Relaxed structures: HfZrO4

In HfZrO4 at 4 GPa, every O atom was replaced by S or Se. Each began in the structure of HfZrO4, and the atoms and the lattice relaxed at 4 GPa within its symmetry.

HfZrO4 (Cmmm), at 4 GPa, relaxed in AM05 (VASP):
{"group": "Cmmm", "cell": {"a": 6.784, "b": 6.798, "c": 3.207}, "sites": [["Hf", "2a", 0, 0, 0], ["O", "4g", 0.1963, 0.5, 0], ["O", "4j", 0, 0.1932, 0.5], ["Zr", "2c", 0, 0.5, 0.5]]}

HfZrO4 (Cmmm), at 4 GPa, relaxed in PBE (CP2K):
{"group": "Cmmm", "cell": {"a": 6.834, "b": 6.848, "c": 3.231}, "sites": [["Hf", "2a", 0, 0, 0], ["O", "4g", 0.1973, 0.5, 0], ["O", "4j", 0, 0.1921, 0.5], ["Zr", "2c", 0, 0.5, 0.5]]}

HfZrS4 (Cmmm), at 4 GPa, relaxed in PBEsol (ABINIT):
{"group": "Cmmm", "cell": {"a": 8.441, "b": 8.446, "c": 3.619}, "sites": [["Hf", "2a", 0, 0, 0], ["S", "4g", 0.2019, 0.5, 0], ["S", "4j", 0, 0.199, 0.5], ["Zr", "2c", 0, 0.5, 0.5]]}

HfZrS4 (Cmmm), at 4 GPa, relaxed in PBE (CP2K):
{"group": "Cmmm", "cell": {"a": 8.51, "b": 8.511, "c": 3.666}, "sites": [["Hf", "2a", 0, 0, 0], ["S", "4h", 0.1975, 0, 0.5], ["S", "4i", 0, 0.2984, 0], ["Zr", "2c", 0, 0.5, 0.5]]}

HfZrSe4 (Cmmm), at 4 GPa, relaxed in PBEsol (ABINIT):
{"group": "Cmmm", "cell": {"a": 8.895, "b": 8.898, "c": 3.704}, "sites": [["Hf", "2a", 0, 0, 0], ["Se", "4g", 0.2042, 0.5, 0], ["Se", "4j", 0, 0.2012, 0.5], ["Zr", "2c", 0, 0.5, 0.5]]}

HfZrSe4 (Cmmm), at 4 GPa, relaxed in AM05 (VASP):
{"group": "Cmmm", "cell": {"a": 8.907, "b": 8.91, "c": 3.701}, "sites": [["Hf", "2a", 0, 0, 0], ["Se", "4g", 0.2042, 0.5, 0], ["Se", "4j", 0, 0.2008, 0.5], ["Zr", "2c", 0, 0.5, 0.5]]}

HfZrSe4 (Cmmm), at 4 GPa, relaxed in PBE (CP2K):
{"group": "Cmmm", "cell": {"a": 8.988, "b": 8.988, "c": 3.768}, "sites": [["Hf", "2a", 0, 0, 0], ["Se", "4h", 0.1996, 0, 0.5], ["Se", "4i", 0, 0.2965, 0], ["Zr", "2c", 0, 0.5, 0.5]]}
